Relaxed structures: ScAl3N4

One point defect at a time was put into ScAl3N4: N vacancy (next to 2 Al and 2 Sc); N vacancy (next to 3 Al and 1 Sc); Sc vacancy. The perfect cell has 32 atoms. Its lattice was held, and the atoms relaxed.

A neutral N vacancy (next to 2 Al and 2 Sc) in ScAl3N4 (Pmm2), 32-atom cell, spin-polarized, relaxed in PBE (VASP):
{"group": "Fmm2", "cell": {"a": 12.759, "b": 12.915, "c": 8.999}, "sites": [["Al", "8c", 0, 0.1266, 0.751], ["Al", "8c", 0, 0.1365, 0.2456], ["Al", "16e", 0.1247, 0.2495, 0.9974], ["Al", "16e", 0.2488, 0.13, 0.7501], ["N", "4a", 0, 0, 0.6416], ["N", "8b", 0.25, 0.25, 0.1195], ["N", "8c", 0, 0.243, 0.6187], ["N", "8d", 0.2491, 0, 0.1443], ["N", "16e", 0.1245, 0.131, 0.8712], ["N", "16e", 0.1251, 0.1347, 0.3658], ["Sc", "8d", 0.1193, 0, 0.0119], ["Sc", "8d", 0.1256, 0, 0.4965]]}

A neutral N vacancy (next to 3 Al and 1 Sc) in ScAl3N4 (Pmm2), 32-atom cell, spin-polarized, relaxed in PBE (VASP):
31
Lattice="-6.3796 0 -4.4997 6.3796 0 -4.4997 0 -6.4574 -4.4997" pbc="T T T"
Al -1.587 -6.454 -11.269
N 0.033 -3.235 -9.951
Al -3.19 -4.911 -8.985
Al 0.007 -4.905 -9.001
Al 3.183 -4.905 -9.001
Al 0.036 -1.559 -9.01
N -4.785 -4.965 -7.917
N -1.59 -4.959 -7.933
N 1.595 -4.986 -7.933
N 4.78 -4.959 -7.933
N -1.523 -1.484 -7.931
N 1.595 -1.501 -7.919
Al -1.603 -6.454 -6.769
Sc -4.785 -3.167 -6.835
Sc -1.619 -3.218 -6.768
Sc 4.808 -3.218 -6.768
Al 1.595 -0.008 -6.753
Sc 1.595 -3.23 -6.743
N -3.195 -0.007 -5.681
N 0.002 -0.009 -5.649
N 3.187 -0.009 -5.649
N -3.222 -3.235 -5.451
N -0.002 -3.222 -5.421
N 3.192 -3.222 -5.421
Al 0.001 -4.911 -4.486
Al -3.226 -1.559 -4.51
Al -0.085 -1.552 -4.481
Al 3.275 -1.552 -4.481
N -1.667 -1.484 -3.432
Al 1.595 -0.018 -2.291
N 0.005 -0.007 -1.182

A neutral Sc vacancy in ScAl3N4 (Pmm2), 32-atom cell, spin-polarized, relaxed in PBE (VASP):
{"group": "Fmm2", "cell": {"a": 12.759, "b": 12.915, "c": 8.999}, "sites": [["Al", "8b", 0.25, 0.25, 0.3723], ["Al", "8c", 0, 0.245, 0.878], ["Al", "16e", 0.1238, 0.1326, 0.1296], ["Al", "16e", 0.1272, 0.1285, 0.6196], ["N", "8c", 0, 0.1403, 0.2474], ["N", "8c", 0, 0.142, 0.7288], ["N", "8d", 0.1269, 0, 0.0425], ["N", "8d", 0.1288, 0, 0.5115], ["N", "16e", 0.1257, 0.2486, 0.9948], ["N", "16e", 0.2485, 0.1343, 0.7434], ["Sc", "4a", 0, 0, 0.3679], ["Sc", "8d", 0.2382, 0, 0.8732]]}
